ZrTiGe2Sb2 (P4mm)

This crystal was modelled from ZrNbGe2Sb2 (P4mm) by replacing Nb by Ti.

How was it computed?
Structure relaxed by r2SCAN in our DFT code. Relaxed separately: PBEsol (our DFT code).

Computing times, on virtual CPUs of a shared AMD EPYC server
Method | k-points | One run
r2SCAN (our DFT code) | 10×10×4 | 71 s on 1 CPU
PBEsol (our DFT code) | 10×10×4 | 40 s on 1 CPU
rSCAN (GPAW) | 10×10×4 | not given
HSE06 (our DFT code) | 8×8×3 | 1.7 min on 2 CPUs
HISS (our DFT code) | 8×8×3 | 1.9 min on 2 CPUs
PBEsol+DMFT (w2dynamics) | 10×10×4 | not given
One run is the wall time to compute the 6-atom cell from scratch, at fixed geometry with those k-points, plus any analysis of its bands, orbitals and charges, which differs between methods. DMFT's k-points and times are for primitive cells, which can have fewer atoms, and one run covers its bands and all the iterations of its loop.

The plasma energy is the unscreened one, from the bands' slopes on the Fermi surface, which was sampled on a fine grid of its own, and not on the k-mesh. It is not the plasmon's energy, which is shifted by transitions between bands. Among metals that have been measured, Drude fits to optical data mostly come within 10% of such values for simple and noble metals. They are up to about 40% lower for transition metals and their compounds, and lower still for strongly correlated ones. The mean over directions is a root mean square, and can be far from the value in any one direction: here the values in the basal plane and along c differ by a factor of up to 2.1. The resistivity is only the part that phonons cause in a perfect, ordered crystal, by the Boltzmann equation with harmonic phonons and no thermal expansion. In tests, half of 74 compounds measured 1.1 to 2 times r2SCAN's value, or 1.2 to 2.1 times PBEsol's, in part from their defects. A quarter measured more, carbides often several times as much, and a few about a third less than was computed. The mean over directions is the inverse of the mean conductivity, and is near a polycrystal's value.

Where are the atoms?
The crystal is tetragonal (P4mm). Its primitive cell in extended XYZ format, in Å:
6
Lattice="3.7612 0 0 0 3.7612 0 0 0 8.4828" pbc="T T T"
Ge 1.881 0 2.186
Ge 0 1.881 2.186
Zr 0 0 0.003
Ti 1.881 1.881 4.213
Sb 0 0 5.306
Sb 1.881 1.881 7.217

What does the calculation predict?
Property | Method and value
Formation energy (eV/atom) | r2SCAN gives −0.542, PBEsol gives −0.594
Volume per atom (Å³) | r2SCAN gives 20.00, PBEsol gives 19.45
Resistivity from phonons at 300 K (mean over directions), in μΩ cm | r2SCAN gives 26.2, PBEsol gives 22.2
Drude plasma energy (mean over directions), in eV | r2SCAN gives 4.07, PBEsol gives 4.02

It has no band gap in r2SCAN, and the states at the Fermi level are mainly Ti d and Zr d. It has none in HSE06 or HISS either. Dynamical mean-field theory (PBEsol+DMFT in w2dynamics; U = 3.7 eV and J = 0.57 eV on Ti d; a static U of 2 eV on Sb p) describes the paramagnet at 600 K. Such results depend on U and J, and some true Mott insulators stay metals. The paramagnet is a Fermi liquid. It has a mass enhancement of 1.1 and no large unscreened d moment.

What is known of its stability?
At 0 K, r2SCAN finds no imaginary vibration in a supercell of 192 atoms.